Trigonal LiAgMn2TiSe6 from first principles

LiAgMn2TiSe6 was modelled from Ag2Cr2TiSe6 (C2/m) by replacing Cr by Mn, then replacing 50% of the Ag by Li in an ordered pattern.

How was it computed?
r2SCAN: meta-GGA DFT (VASP), gave the structure
PBEsol: plane-wave DFT (VASP), relaxed for itself
MACE-MPA-0: machine-learned potential, relaxed for itself

Computing times, on virtual CPUs of a shared AMD EPYC server
Method | k-points | One run
r2SCAN (VASP) | 7×7×7 | not given
r2SCAN (GPAW) | 7×7×7 | 43 min on 8 CPUs
PBEsol (VASP) | 7×7×7 | not given
r2SCAN+rVV10 (VASP) | 7×7×7 | not given
MS1 (VASP) | 7×7×7 | not given
MACE-MPA-0 | n/a | under 1 s on 1 CPU
PBEsol+DMFT (w2dynamics) | 6×6×6 | not given
One run is the wall time to compute the 11-atom cell from scratch, at fixed geometry with those k-points, plus any analysis of its bands, orbitals and charges, which differs between methods. DMFT's k-points and times are for primitive cells, which can have fewer atoms, and one run covers its bands and all the iterations of its loop.

r2SCAN tends to overstate a metal's moments. The formation energy's elemental references include antiferromagnetic fcc Mn. The spins were started parallel, and another order may lie lower.

Where are the atoms?
data_LiAgMn2TiSe6
_symmetry_space_group_name_H-M 'P312'
_symmetry_Int_Tables_number 149
_cell_length_a 6.411
_cell_length_b 6.411
_cell_length_c 6.392
_cell_angle_alpha 90
_cell_angle_beta 90
_cell_angle_gamma 120
loop_
_atom_site_label
_atom_site_fract_x
_atom_site_fract_y
_atom_site_fract_z
Ti1 0.6667 0.3333 0.5
Mn1 0 0 0.5
Mn2 0.3333 0.6667 0.5
Se1 0.6537 0.0002 0.2704
Li1 0.3333 0.6667 0
Ag1 0 0 0

What does the calculation predict?
Method | Formation energy (eV/atom) | Spin moment per atom (μB) | Volume per atom (Å³) | Bulk modulus (GPa)
r2SCAN | −0.906 | 0.73 | 20.68 | n/a
PBEsol | −0.645 | 0.64 | 19.44 | n/a
MACE-MPA-0 | −0.685 | n/a | 20.71 | 47

It has no band gap in r2SCAN, and the states at the Fermi level are mainly Se p and Mn d. Dynamical mean-field theory (PBEsol+DMFT in w2dynamics; U = 6 eV and J = 0.76 eV on Mn d; U = 3.7 eV and J = 0.57 eV on Ti d; a static U of 3 eV on Se p) describes the paramagnet at 600 K. Such results depend on U and J, and some true Mott insulators stay metals. The paramagnet is a metal whose carriers scatter off the localised d electrons of Mn, so no mass enhancement is given. It has unscreened d moments of up to 4.2 μB.

What is known of its stability?
At 0 K, MACE-MPA-0 finds a vibration that is very soft or unstable. Its r2SCAN energy of mixing from Ag2Mn2TiSe6 and Li2Mn2TiSe6 in the P-31m structure is −6 meV/atom.